Relaxed structures from a DFT study of interstitial P in HfO2 (Pca21)

They can include metastable forms and reference structures, such as a clean host or a free molecule. Learned potentials proposed many of the starting structures, and made any amorphous part.

A periodic cell (Hf32O64P, charge +1), relaxed in r2SCAN:
97
Lattice="10.4923 0 0 5.2462 -10.0601 0 5.2462 0 -10.1175" pbc="T T T"
Hf 10.747 -8.911 -10.059
Hf 15.871 -8.898 -10.079
Hf 18.546 -6.205 -10.085
Hf 10.663 -3.879 -10.105
Hf 15.917 -3.917 -10.106
Hf 8.068 -1.249 -10.079
Hf 13.249 -1.221 -10.099
O 19.789 -9.887 -8.879
O 17.128 -5.264 -8.851
O 11.896 -5.233 -8.877
O 14.507 -4.871 -8.869
O 11.906 -0.208 -8.883
O 14.536 -9.916 -8.819
O 9.254 -4.818 -8.844
O 6.683 -0.192 -8.812
O 13.818 -7.24 -8.351
O 11.217 -7.915 -8.274
O 16.422 -7.945 -8.253
O 8.545 -7.189 -8.258
O 5.951 -2.887 -8.3
O 11.213 -2.873 -8.329
O 8.575 -2.207 -8.255
O 13.822 -2.186 -8.3
Hf 12.955 -8.9 -7.551
Hf 18.229 -8.922 -7.638
Hf 10.303 -6.222 -7.609
Hf 15.549 -6.225 -7.603
Hf 7.687 -3.905 -7.596
Hf 12.947 -3.877 -7.594
Hf 5.084 -1.192 -7.591
Hf 10.32 -1.231 -7.588
O 11.686 -5.221 -6.365
O 11.749 -0.248 -6.392
O 9.089 -9.878 -6.331
O 14.334 -9.899 -6.266
O 6.45 -5.244 -6.33
O 9.073 -4.854 -6.323
O 14.332 -4.845 -6.343
O 6.457 -0.219 -6.309
O 7.176 -7.904 -5.834
O 12.391 -7.897 -5.774
O 9.781 -7.202 -5.769
O 14.985 -7.229 -5.841
O 7.161 -2.882 -5.787
O 12.405 -2.879 -5.778
O 4.542 -2.177 -5.783
O 9.788 -2.169 -5.761
Hf 15.975 -8.904 -5.296
Hf 10.658 -8.901 -5.066
Hf 8.029 -6.219 -5.061
Hf 13.231 -6.19 -5.093
Hf 5.405 -3.873 -5.09
Hf 10.647 -3.884 -5.08
Hf 7.998 -1.25 -5.063
Hf 13.302 -1.202 -5.057
O 9.314 -9.901 -3.789
O 6.607 -5.212 -3.801
O 11.831 -5.194 -3.84
O 9.227 -4.837 -3.805
O 14.486 -4.747 -3.815
O 6.724 -0.15 -3.793
O 11.924 -0.141 -3.845
O 14.668 -9.636 -3.704
O 5.879 -7.76 -3.473
O 13.635 -6.987 -3.274
O 11.199 -2.87 -3.255
O 5.975 -2.83 -3.295
O 8.607 -2.125 -3.265
O 11.127 -7.877 -3.248
O 8.509 -7.242 -3.25
O 3.304 -2.157 -3.218
Hf 7.69 -3.843 -2.555
Hf 7.742 -8.979 -2.488
Hf 12.822 -8.778 -2.471
P 15.377 -8.685 -2.492
Hf 10.274 -6.186 -2.536
Hf 4.977 -6.029 -2.516
Hf 12.904 -3.862 -2.542
Hf 5.086 -1.185 -2.518
Hf 10.387 -1.262 -2.409
O 14.214 -10.03 -1.305
O 11.688 -5.255 -1.294
O 6.442 -5.199 -1.299
O 9.051 -4.858 -1.281
O 3.827 -4.818 -1.275
O 6.392 -0.153 -1.266
O 9.087 -9.884 -1.243
O 1.349 -0.42 -1.149
O 7.17 -7.923 -0.761
O 7.146 -2.861 -0.759
O 12.411 -7.894 -0.656
O 9.778 -7.209 -0.725
O 1.942 -2.959 -0.673
O 4.555 -2.191 -0.714
O 9.791 -2.244 -0.695
O 4.615 -7.066 -0.456
Hf 8.028 -6.219 -0.014

A periodic cell (Hf32O64P, charge +3), relaxed in r2SCAN:
97
Lattice="10.4923 0 0 5.2462 -10.0601 0 5.2462 0 -10.1175" pbc="T T T"
Hf 10.55 -8.944 -10.091
Hf 18.564 -6.184 -10.111
Hf 10.608 -3.799 -10.111
Hf 13.34 -1.27 -10.092
Hf 13.195 -5.872 -10.029
Hf 7.99 -1.333 -9.992
Hf 16.266 -8.994 -9.945
O 14.722 -10.004 -8.888
O 17.127 -5.261 -8.868
O 9.27 -4.852 -8.858
O 14.499 -4.777 -8.878
O 19.824 -9.908 -8.811
O 11.837 -5.114 -8.814
O 6.621 -0.295 -8.819
O 12.091 -0.182 -8.795
O 11.198 -7.873 -8.385
O 8.596 -7.222 -8.329
O 5.982 -2.895 -8.339
O 11.221 -2.803 -8.345
O 8.591 -2.241 -8.297
O 13.859 -2.194 -8.279
O 16.505 -7.911 -8.192
O 13.723 -7.032 -8.151
Hf 12.911 -8.865 -7.622
Hf 10.315 -6.216 -7.572
Hf 15.543 -6.215 -7.576
Hf 7.678 -3.919 -7.566
Hf 5.112 -1.225 -7.555
Hf 18.287 -8.867 -7.463
Hf 12.936 -3.815 -7.521
Hf 10.362 -1.205 -7.519
O 14.304 -9.873 -6.357
O 9.114 -9.911 -6.266
O 6.463 -5.264 -6.321
O 11.696 -5.214 -6.319
O 9.08 -4.862 -6.324
O 14.346 -4.827 -6.328
O 6.461 -0.18 -6.32
O 11.714 -0.191 -6.331
O 12.365 -7.894 -5.788
O 9.757 -7.238 -5.811
O 15.029 -7.2 -5.782
O 7.141 -2.875 -5.792
O 12.375 -2.856 -5.771
O 9.761 -2.173 -5.763
O 7.187 -7.953 -5.658
O 4.538 -2.206 -5.748
Hf 15.838 -8.914 -5.113
Hf 13.285 -6.229 -5.097
Hf 5.411 -3.899 -5.069
Hf 10.635 -3.855 -5.066
Hf 8.013 -1.179 -5.075
Hf 13.299 -1.217 -5.055
Hf 10.663 -8.897 -5.041
Hf 8.031 -6.213 -5.048
O 11.831 -0.262 -3.861
O 14.493 -9.873 -3.799
O 11.866 -5.252 -3.819
O 6.645 -5.233 -3.781
O 9.264 -4.839 -3.817
O 14.496 -4.847 -3.804
O 6.632 -0.207 -3.794
O 9.243 -9.89 -3.735
O 5.908 -7.889 -3.302
O 8.611 -7.209 -3.257
O 13.799 -7.209 -3.266
O 5.954 -2.879 -3.25
O 11.182 -7.909 -3.216
O 11.183 -2.892 -3.236
O 3.324 -2.187 -3.238
O 8.556 -2.18 -3.249
Hf 7.585 -8.899 -2.793
Hf 12.946 -8.905 -2.553
Hf 10.363 -6.163 -2.644
Hf 7.696 -3.863 -2.551
Hf 12.934 -3.88 -2.563
Hf 5.104 -1.243 -2.566
Hf 5.04 -6.205 -2.54
Hf 10.301 -1.19 -2.539
O 11.682 -5.289 -1.278
O 9.114 -4.925 -1.295
O 3.825 -4.829 -1.272
O 6.447 -0.252 -1.252
O 1.158 -0.077 -1.312
O 14.275 -9.904 -1.241
O 6.422 -5.19 -1.242
O 8.867 -9.632 -1.14
O 7.226 -7.714 -0.901
O 4.509 -2.097 -0.752
O 12.409 -7.863 -0.733
O 4.55 -7.231 -0.75
O 1.922 -2.907 -0.738
O 7.182 -2.918 -0.707
O 9.812 -2.203 -0.727
O 9.544 -7.48 -0.324
P 8.334 -8.526 -0.085
Hf 10.697 -3.884 -0.01

A periodic cell (Hf32O64P, charge +3), relaxed in r2SCAN:
97
Lattice="10.4923 0 0 5.2462 -10.0601 0 5.2462 0 -10.1175" pbc="T T T"
Hf 15.938 -8.888 -10.111
Hf 18.542 -6.21 -10.096
Hf 15.871 -3.878 -10.112
Hf 8.018 -1.169 -10.108
O 19.761 -9.815 -8.868
P 12.603 -6.597 -8.886
O 11.883 -0.17 -8.859
O 6.6 -0.118 -8.867
O 14.492 -9.794 -8.829
O 17.155 -5.202 -8.831
O 9.266 -4.794 -8.83
O 14.517 -4.804 -8.794
O 11.85 -5.246 -8.608
O 11.427 -7.624 -8.469
O 16.393 -7.846 -8.287
O 8.614 -7.204 -8.269
O 11.215 -2.871 -8.325
O 5.936 -2.829 -8.308
O 8.562 -2.104 -8.288
O 13.796 -2.104 -8.296
O 13.641 -7.055 -7.815
Hf 18.156 -8.874 -7.569
Hf 15.625 -6.107 -7.56
Hf 7.658 -3.784 -7.593
Hf 5.046 -1.157 -7.615
Hf 10.348 -1.184 -7.592
Hf 12.967 -9.087 -7.458
Hf 13.011 -3.759 -7.513
Hf 10.123 -6.088 -7.409
O 14.355 -9.908 -6.295
O 9.101 -9.844 -6.347
O 6.449 -5.199 -6.287
O 8.994 -4.825 -6.308
O 14.332 -4.807 -6.278
O 6.47 -0.224 -6.343
O 11.711 -0.174 -6.347
O 11.67 -5.226 -6.23
O 7.146 -2.852 -5.76
O 12.414 -2.833 -5.769
O 4.524 -2.164 -5.811
O 9.792 -2.184 -5.794
O 12.375 -7.953 -5.745
O 7.177 -7.896 -5.737
O 9.738 -7.198 -5.7
O 15.065 -7.172 -5.716
Hf 13.304 -6.227 -5.083
Hf 13.299 -1.158 -5.096
Hf 10.657 -8.898 -5.045
Hf 15.9 -8.872 -5.049
Hf 7.978 -6.183 -4.99
Hf 5.392 -3.829 -5.035
Hf 10.677 -3.824 -5.018
Hf 8.045 -1.2 -5.042
O 9.355 -4.936 -3.872
O 9.239 -9.85 -3.813
O 14.5 -9.872 -3.791
O 11.995 -5.196 -3.77
O 14.539 -4.835 -3.775
O 11.84 -0.273 -3.848
O 6.626 -0.206 -3.807
O 6.672 -5.187 -3.743
O 5.959 -7.911 -3.261
O 11.188 -7.905 -3.26
O 8.591 -2.186 -3.294
O 3.325 -2.138 -3.258
O 13.797 -7.208 -3.249
O 11.198 -2.906 -3.209
O 5.93 -2.821 -3.242
O 8.514 -7.165 -3.011
Hf 7.642 -9.074 -2.606
Hf 10.549 -6.134 -2.619
Hf 10.305 -1.223 -2.551
Hf 12.936 -8.905 -2.542
Hf 5.003 -6.227 -2.55
Hf 12.994 -3.814 -2.484
Hf 7.652 -3.74 -2.533
Hf 5.06 -1.135 -2.527
O 9.186 -4.725 -1.425
O 9.076 -9.889 -1.271
O 14.331 -9.891 -1.292
O 6.435 -5.212 -1.256
O 1.207 -0.316 -1.315
O 6.466 -0.196 -1.272
O 11.757 -5.227 -1.244
O 3.851 -4.855 -1.244
Hf 8.105 -6.439 -1.082
O 7.081 -8.117 -0.861
O 12.445 -7.908 -0.705
O 4.543 -7.222 -0.727
O 9.901 -7.178 -0.705
O 1.922 -2.873 -0.669
O 7.137 -2.851 -0.727
O 4.515 -2.176 -0.723
O 9.759 -2.162 -0.696
Hf 5.344 -8.98 -0.124
Hf 5.379 -3.809 -0.009
Hf 8.023 -1.162 -0.001

A periodic cell (Hf32O64P, charge +3), relaxed in r2SCAN:
97
Lattice="10.4923 0 0 5.2462 -10.0601 0 5.2462 0 -10.1175" pbc="T T T"
Hf 13.442 -1.013 -10.107
Hf 13.399 -6.375 -9.935
Hf 15.951 -3.713 -9.945
Hf 18.456 -6.551 -9.802
P 11.591 -3.534 -9.494
O 17.302 -5.115 -8.868
O 12.273 -4.842 -8.947
O 14.579 -9.886 -8.835
O 19.86 -9.837 -8.839
O 9.349 -5.051 -8.814
O 14.759 -4.895 -8.79
O 11.959 -0.173 -8.837
O 6.732 -0.103 -8.813
O 16.723 -7.744 -8.507
O 8.846 -2.393 -8.55
O 14.067 -2.199 -8.451
O 11.436 -7.673 -8.45
O 6.181 -2.718 -8.281
O 14.023 -7.292 -8.222
O 8.746 -7.373 -8.14
O 11.606 -2.717 -8.123
Hf 5.149 -1.127 -7.568
Hf 18.21 -8.974 -7.474
Hf 12.989 -8.881 -7.503
Hf 10.388 -6.26 -7.464
Hf 15.707 -6.253 -7.549
Hf 7.772 -3.828 -7.495
Hf 10.308 -1.135 -7.541
Hf 13.351 -3.642 -7.229
O 11.807 -5.162 -6.41
O 9.104 -9.95 -6.284
O 14.321 -9.94 -6.314
O 6.533 -5.225 -6.302
O 9.123 -4.876 -6.297
O 6.462 -0.188 -6.277
O 11.69 -0.22 -6.287
O 14.462 -4.97 -6.236
O 4.374 -2.4 -6
O 9.707 -2.258 -5.885
O 7.14 -7.903 -5.779
O 12.357 -7.866 -5.812
O 15.037 -7.277 -5.806
O 7.122 -2.862 -5.766
O 9.796 -7.192 -5.727
O 12.4 -2.877 -5.606
Hf 13.288 -6.242 -5.051
Hf 10.608 -3.909 -5.083
Hf 10.655 -8.868 -4.988
Hf 15.884 -8.876 -4.988
Hf 8.018 -6.204 -5.023
Hf 5.421 -3.912 -4.994
Hf 8.01 -1.216 -4.984
Hf 13.26 -1.17 -4.943
O 11.781 -5.306 -3.859
O 9.248 -9.877 -3.799
O 14.507 -9.924 -3.808
O 6.583 -5.255 -3.754
O 9.18 -4.792 -3.776
O 6.64 -0.153 -3.808
O 11.883 -0.173 -3.77
O 14.419 -4.811 -3.748
O 5.937 -2.751 -3.361
O 13.814 -7.265 -3.346
O 8.551 -7.23 -3.311
O 11.126 -2.808 -3.345
O 5.899 -7.885 -3.212
O 11.159 -7.893 -3.209
O 3.309 -2.184 -3.216
O 8.505 -2.171 -3.155
Hf 12.713 -3.902 -2.655
Hf 12.936 -8.897 -2.57
Hf 7.666 -8.842 -2.553
Hf 5.074 -1.123 -2.563
Hf 10.186 -6.188 -2.495
Hf 7.536 -3.88 -2.49
Hf 10.303 -1.166 -2.531
Hf 4.924 -6.214 -2.446
O 11.208 -4.824 -1.409
O 5.744 -4.667 -1.402
O 14.413 -9.788 -1.28
O 9.11 -9.713 -1.272
O 13.706 -5.252 -1.335
O 8.581 -5.102 -1.298
O 6.548 -0.236 -1.278
O 1.269 -0.188 -1.243
O 12.395 -7.934 -0.824
O 7.144 -7.789 -0.809
O 9.859 -2.137 -0.754
O 4.598 -1.921 -0.781
O 9.847 -7.19 -0.656
O 2.18 -2.886 -0.688
O 4.52 -7.209 -0.637
O 7.305 -2.852 -0.427
Hf 4.151 -3.791 -0.269
Hf 10.727 -8.931 -0.041
Hf 5.493 -8.833 -0.009
Hf 2.833 -1.008 -0.037

A periodic cell (Hf32O64P, charge +5), relaxed in r2SCAN:
97
Lattice="10.4923 0 0 5.2462 -10.0601 0 5.2462 0 -10.1175" pbc="T T T"
O 19.779 -9.952 -8.875
O 14.437 -9.815 -8.882
O 17.124 -5.278 -8.868
O 11.844 -5.21 -8.897
O 14.536 -4.887 -8.878
O 9.273 -4.784 -8.851
O 6.642 -0.186 -8.848
O 12.061 -0.498 -8.696
O 8.405 -2.22 -8.371
O 16.453 -8.047 -8.301
O 11.153 -7.874 -8.327
O 8.569 -7.169 -8.347
O 13.791 -7.151 -8.299
O 5.838 -2.895 -8.308
O 13.661 -2.193 -8.203
O 11.206 -2.671 -8.127
Hf 12.856 -8.804 -7.592
Hf 18.29 -8.793 -7.578
Hf 15.606 -6.307 -7.597
Hf 10.28 -6.186 -7.599
Hf 13.066 -4.242 -7.606
Hf 7.609 -3.94 -7.572
P 12.303 -1.675 -7.521
Hf 5.17 -1.148 -7.529
Hf 9.775 -1.143 -7.545
O 11.77 -0.531 -6.482
O 9.045 -9.931 -6.323
O 14.224 -9.872 -6.285
O 6.441 -5.28 -6.326
O 11.704 -5.163 -6.344
O 9.038 -4.881 -6.335
O 14.355 -4.939 -6.301
O 6.428 -0.164 -6.281
O 12.54 -2.671 -6.196
O 17.624 -7.995 -5.807
O 12.358 -7.85 -5.792
O 15.017 -7.25 -5.792
O 9.723 -7.245 -5.841
O 7.135 -2.87 -5.797
O 9.686 -2.207 -5.772
O 4.569 -2.191 -5.733
Hf 8.006 -6.245 -5.058
Hf 10.558 -3.903 -5.058
Hf 10.656 -8.852 -5.026
Hf 15.864 -8.837 -4.961
Hf 13.282 -6.251 -4.996
Hf 5.441 -3.873 -5.028
Hf 7.957 -1.211 -4.939
Hf 13.43 -1.167 -4.868
O 11.935 -0.139 -3.859
O 9.326 -9.889 -3.768
O 14.541 -9.91 -3.797
O 6.659 -5.227 -3.794
O 11.869 -5.207 -3.83
O 9.265 -4.843 -3.821
O 14.509 -4.84 -3.794
O 6.661 -0.171 -3.717
O 11.303 -2.783 -3.465
O 5.95 -7.869 -3.272
O 11.216 -7.866 -3.254
O 8.587 -7.213 -3.28
O 13.843 -7.217 -3.259
O 5.985 -2.851 -3.236
O 3.39 -2.187 -3.181
O 8.597 -2.186 -3.188
Hf 10.324 -6.195 -2.551
Hf 10.367 -1.184 -2.576
Hf 7.713 -8.866 -2.525
Hf 12.944 -8.854 -2.5
Hf 5.081 -6.185 -2.529
Hf 7.694 -3.875 -2.512
Hf 12.931 -3.885 -2.545
Hf 5.126 -1.183 -2.452
O 9.085 -9.866 -1.282
O 14.37 -9.843 -1.314
O 6.46 -5.22 -1.28
O 11.726 -5.232 -1.299
O 9.089 -4.856 -1.281
O 3.859 -4.81 -1.28
O 1.212 -0.189 -1.303
O 6.486 -0.183 -1.169
O 12.36 -2.853 -0.793
O 7.15 -7.898 -0.737
O 12.387 -7.891 -0.693
O 4.528 -7.192 -0.735
O 9.764 -7.208 -0.745
O 7.141 -2.868 -0.674
O 9.788 -2.195 -0.746
O 4.53 -2.146 -0.647
Hf 8.121 -1.155 -0.177
Hf 8.02 -6.221 -0.053
Hf 5.363 -3.887 -0.079
Hf 2.715 -1.15 -0.085
Hf 5.401 -8.889 -0.015
Hf 10.602 -8.835 -0.035
Hf 13.293 -6.191 -0.042
Hf 10.675 -3.885 -0.021

A periodic cell (Hf64O128P, charge +5), relaxed in r2SCAN:
193
Lattice="0 10.0601 10.1175 0 10.0601 -10.1175 -10.4923 10.0601 0" pbc="T T T"
O -1.294 10.289 -8.872
O -3.838 14.905 -8.838
O -6.44 15.258 -8.846
O -8.936 19.606 -8.686
O -1.912 12.906 -8.304
O -7.319 17.927 -8.184
O -9.76 17.44 -8.101
Hf -2.885 11.287 -7.574
Hf -7.942 15.866 -7.586
Hf -0.679 8.93 -7.524
Hf -5.381 13.876 -7.544
P -8.665 18.431 -7.506
O -9.177 19.572 -6.472
O -1.484 10.26 -6.263
O -4.035 14.907 -6.307
O -6.643 15.203 -6.264
O -8.429 17.44 -6.174
O -0.793 7.849 -5.764
O -3.362 12.259 -5.795
O -5.959 12.886 -5.759
O -0.715 12.923 -5.774
O -3.315 17.261 -5.772
O -8.619 22.179 -5.769
O -5.905 17.942 -5.726
Hf -2.466 13.929 -5.053
Hf -5.093 11.217 -5.036
Hf -7.685 13.836 -4.97
Hf -10.416 16.213 -5.025
Hf -5.04 16.257 -5.014
Hf -2.539 8.84 -4.948
Hf -7.559 18.968 -4.859
Hf -10.394 21.402 -4.896
O -9.052 19.998 -3.86
O -1.217 5.231 -3.788
O -6.469 10.24 -3.795
O -1.214 10.209 -3.758
O -9.104 14.913 -3.807
O -3.827 14.893 -3.775
O -6.454 15.271 -3.769
O -1.227 15.278 -3.795
O -3.811 19.938 -3.773
O -6.405 20.289 -3.756
O -9.091 24.946 -3.793
O -3.851 9.877 -3.748
O -9.7 17.34 -3.424
O -1.896 12.883 -3.275
O -7.168 22.956 -3.256
O -1.914 7.856 -3.213
O -4.54 12.23 -3.228
O -7.161 12.914 -3.203
O -4.516 17.255 -3.238
O -7.113 17.916 -3.2
O -1.904 17.955 -3.211
O -9.797 22.312 -3.212
Hf -0.174 3.857 -2.528
Hf -2.821 6.187 -2.497
Hf -5.404 8.896 -2.533
Hf -0.169 8.865 -2.506
Hf -8.06 11.238 -2.524
Hf -2.804 11.244 -2.483
Hf -5.391 13.912 -2.493
Hf -0.196 13.941 -2.523
Hf -8.043 16.227 -2.503
Hf -2.8 16.267 -2.521
Hf -5.361 18.922 -2.47
Hf -8.023 21.295 -2.489
O -1.423 5.199 -1.266
O -6.633 10.281 -1.3
O -9.281 14.9 -1.274
O -6.651 15.284 -1.256
O -1.395 15.295 -1.261
O -9.287 19.931 -1.29
O -4.022 19.939 -1.255
O -6.654 20.295 -1.256
O -9.285 24.951 -1.279
O -4.039 9.862 -1.231
O -1.41 10.243 -1.247
O -4.017 14.9 -1.245
O -8.598 17.267 -0.754
O -0.715 2.861 -0.722
O -3.344 7.189 -0.698
O -5.964 7.878 -0.693
O -0.712 7.866 -0.736
O -8.592 12.216 -0.682
O -3.333 12.233 -0.695
O -5.951 12.918 -0.691
O -0.719 12.926 -0.712
O -3.354 17.272 -0.731
O -5.945 17.953 -0.682
O -0.718 17.955 -0.662
O -8.586 22.279 -0.715
O -3.339 22.289 -0.706
O -5.977 22.96 -0.719
O -8.594 27.303 -0.648
Hf -7.64 8.907 -0.171
Hf -2.513 18.97 -0.06
Hf -10.371 26.275 -0.083
Hf -2.478 3.862 0.013
Hf -5.051 6.19 0.001
Hf -2.447 8.882 0.014
Hf -5.067 11.235 0.032
Hf -10.374 11.301 -0.024
Hf -7.695 13.933 -0.015
Hf -2.455 13.914 0.008
Hf -10.331 16.255 0.023
Hf -5.088 16.262 0.029
Hf -7.712 18.935 0.02
Hf -10.339 21.281 0.011
Hf -5.096 21.273 0.001
Hf -7.697 23.933 -0.027
O -9.145 24.966 1.227
O -1.216 5.199 1.264
O -3.816 9.863 1.299
O -6.454 10.158 1.256
O -1.214 10.245 1.278
O -9.097 14.856 1.268
O -3.854 14.867 1.279
O -6.477 15.265 1.269
O -1.208 15.329 1.284
O -9.096 19.93 1.262
O -3.867 19.917 1.272
O -6.482 20.326 1.277
O -4.617 7.204 1.832
O -1.928 7.875 1.812
O -9.776 12.088 1.831
O -4.558 12.205 1.841
O -7.16 12.923 1.794
O -1.935 12.936 1.818
O -9.793 17.242 1.814
O -4.582 17.225 1.848
O -7.186 17.941 1.817
O -2.046 17.904 1.774
O -9.801 22.293 1.819
O -4.572 22.287 1.8
O -7.207 23.041 1.86
Hf -0.179 3.844 2.523
Hf -2.79 6.205 2.548
Hf -0.173 8.874 2.546
Hf -2.777 11.231 2.542
Hf -5.418 13.918 2.536
Hf -0.224 13.877 2.542
Hf -8.05 16.251 2.544
Hf -8.055 21.285 2.542
Hf -5.311 8.928 2.597
Hf -7.964 11.344 2.571
Hf -2.874 16.191 2.565
Hf -5.451 18.938 2.55
O -1.405 5.2 3.778
O -4.017 9.884 3.822
O -6.671 10.2 3.81
O -1.414 10.243 3.808
O -9.284 14.854 3.8
O -4.066 14.88 3.813
O -6.672 15.249 3.804
O -1.446 15.256 3.81
O -9.29 19.926 3.807
O -4.067 19.925 3.82
O -6.686 20.294 3.802
O -9.281 25.002 3.798
O -3.337 12.234 4.35
O -6.013 12.861 4.305
O -0.701 7.879 4.357
O -0.714 12.918 4.352
O -8.581 17.236 4.359
O -3.362 17.247 4.354
O -5.979 17.94 4.367
O -8.589 22.287 4.362
Hf -2.427 8.88 5.093
Hf -5.046 11.259 5.09
Hf -7.711 13.906 5.07
Hf -2.478 13.898 5.085
Hf -10.318 16.253 5.066
Hf -5.105 16.26 5.075
Hf -7.715 18.938 5.076
Hf -10.333 21.279 5.07
O -1.2 10.247 6.337
O -3.85 14.901 6.339
O -6.486 15.26 6.325
O -9.093 19.921 6.361
O -4.532 12.245 6.866
O -1.913 12.93 6.878
O -9.795 17.239 6.91
O -4.541 17.271 6.869
O -7.177 17.96 6.933
O -9.782 22.298 6.887
Hf -0.173 8.878 7.608
Hf -2.784 11.249 7.595
Hf -5.429 13.915 7.597
Hf -8.045 16.252 7.595
O -1.404 10.255 8.848
O -4.044 14.886 8.864
O -6.663 15.271 8.865
O -9.27 19.929 8.931

A periodic cell (Hf32O64P, charge +5), relaxed in HSE06:
97
Lattice="10.4923 0 0 5.2462 -10.0601 0 5.2462 0 -10.1175" pbc="T T T"
Hf 10.669 -8.872 -10.065
Hf 13.163 -5.998 -10.101
Hf 10.66 -3.79 -10.115
Hf 13.457 -1.259 -10.04
Hf 16.611 -8.832 -9.947
P 13.866 -8.714 -9.949
O 12.648 -9.624 -9.176
O 14.939 -9.711 -9.086
O 15.061 -0.152 -8.884
O 11.867 -5.165 -8.812
O 17.174 -5.169 -8.825
O 14.506 -4.979 -8.838
O 9.283 -4.777 -8.822
O 13.809 -7.541 -8.711
O 12.419 -0.002 -8.741
O 8.645 -7.28 -8.473
O 6.085 -2.726 -8.501
O 11.24 -2.744 -8.364
O 13.913 -2.33 -8.288
O 8.576 -2.078 -8.328
O 11.224 -7.827 -8.245
O 16.62 -7.768 -8.19
Hf 10.248 -6.209 -7.576
Hf 7.709 -3.821 -7.581
Hf 10.327 -1.161 -7.552
Hf 15.617 -6.169 -7.549
Hf 12.881 -3.854 -7.512
Hf 5.07 -1.401 -7.373
Hf 18.312 -8.67 -7.238
Hf 12.899 -8.638 -7.2
O 14.252 -9.947 -6.371
O 6.407 -0.095 -6.428
O 6.413 -5.211 -6.296
O 11.625 -5.234 -6.293
O 9.01 -4.877 -6.282
O 14.312 -4.87 -6.307
O 11.614 -0.108 -6.308
O 9.012 -10.016 -6.244
O 14.633 -7.409 -6.134
O 9.454 -7.422 -5.98
O 6.961 -2.768 -5.921
O 9.694 -2.232 -5.884
O 12.306 -2.868 -5.791
O 12.126 -7.771 -5.598
O 17.421 -7.791 -5.622
O 4.406 -2.262 -5.635
Hf 15.758 -8.896 -5.06
Hf 7.978 -1.226 -5.091
Hf 10.514 -8.949 -5
Hf 7.988 -6.166 -4.967
Hf 13.224 -6.141 -5.008
Hf 5.372 -3.897 -4.984
Hf 10.571 -3.862 -5.037
Hf 13.17 -1.247 -4.973
O 6.56 -0.248 -3.857
O 14.425 -9.911 -3.821
O 11.809 -5.273 -3.767
O 9.254 -4.896 -3.76
O 14.443 -4.849 -3.785
O 11.763 -0.206 -3.825
O 9.171 -9.902 -3.698
O 6.609 -5.203 -3.748
O 13.865 -7.261 -3.378
O 8.553 -2.234 -3.367
O 8.569 -7.248 -3.252
O 11.183 -2.85 -3.308
O 11.129 -7.972 -3.216
O 5.888 -7.902 -3.211
O 5.934 -2.865 -3.208
O 3.276 -2.164 -3.163
Hf 7.584 -8.932 -2.65
Hf 12.94 -8.938 -2.614
Hf 12.879 -3.88 -2.555
Hf 10.336 -6.265 -2.545
Hf 5.033 -6.209 -2.505
Hf 7.705 -3.836 -2.494
Hf 5.081 -1.202 -2.506
Hf 10.269 -1.183 -2.532
O 9.092 -4.978 -1.259
O 3.842 -4.791 -1.273
O 1.114 -0.203 -1.253
O 6.496 -0.214 -1.25
O 14.295 -9.868 -1.233
O 11.656 -5.287 -1.238
O 6.446 -5.209 -1.243
O 8.794 -9.791 -1.114
O 12.559 -7.717 -0.934
O 9.748 -2.312 -0.852
O 12.345 -2.966 -0.786
O 7.366 -7.905 -0.682
O 4.643 -7.15 -0.709
O 7.182 -2.881 -0.697
O 4.492 -2.12 -0.718
O 9.741 -7.673 -0.546
Hf 13.353 -6.099 -0.003
Hf 10.646 -3.921 -0.005
Hf 2.711 -1.397 -0.018
